Relaxed structures: Nd2CuO4

Hydrostatic pressure was applied to Nd2CuO4. The atoms and the lattice relaxed at each pressure.

Nd2CuO4 (I4/mmm), at 1.5 GPa, spin-polarized, relaxed in PBEsol (VASP):
{"group": "I4/mmm", "cell": {"a": 3.886, "c": 11.692}, "sites": [["Cu", "2a", 0, 0, 0], ["Nd", "4e", 0, 0, 0.3541], ["O", "4c", 0, 0.5, 0], ["O", "4d", 0, 0.5, 0.25]]}

Nd2CuO4 (I4/mmm), at 3 GPa, spin-polarized, relaxed in PBEsol (VASP):
{"group": "I4/mmm", "cell": {"a": 3.876, "c": 11.638}, "sites": [["Cu", "2a", 0, 0, 0], ["Nd", "4e", 0, 0, 0.3543], ["O", "4c", 0, 0.5, 0], ["O", "4d", 0, 0.5, 0.25]]}

Nd2CuO4 (I4/mmm), at 4.5 GPa, spin-polarized, relaxed in PBEsol (VASP):
{"group": "I4/mmm", "cell": {"a": 3.867, "c": 11.587}, "sites": [["Cu", "2a", 0, 0, 0], ["Nd", "4e", 0, 0, 0.3545], ["O", "4c", 0, 0.5, 0], ["O", "4d", 0, 0.5, 0.25]]}

Nd2CuO4 (I4/mmm), at 6 GPa, spin-polarized, relaxed in PBEsol (VASP):
{"group": "I4/mmm", "cell": {"a": 3.859, "c": 11.537}, "sites": [["Cu", "2a", 0, 0, 0], ["Nd", "4e", 0, 0, 0.3547], ["O", "4c", 0, 0.5, 0], ["O", "4d", 0, 0.5, 0.25]]}
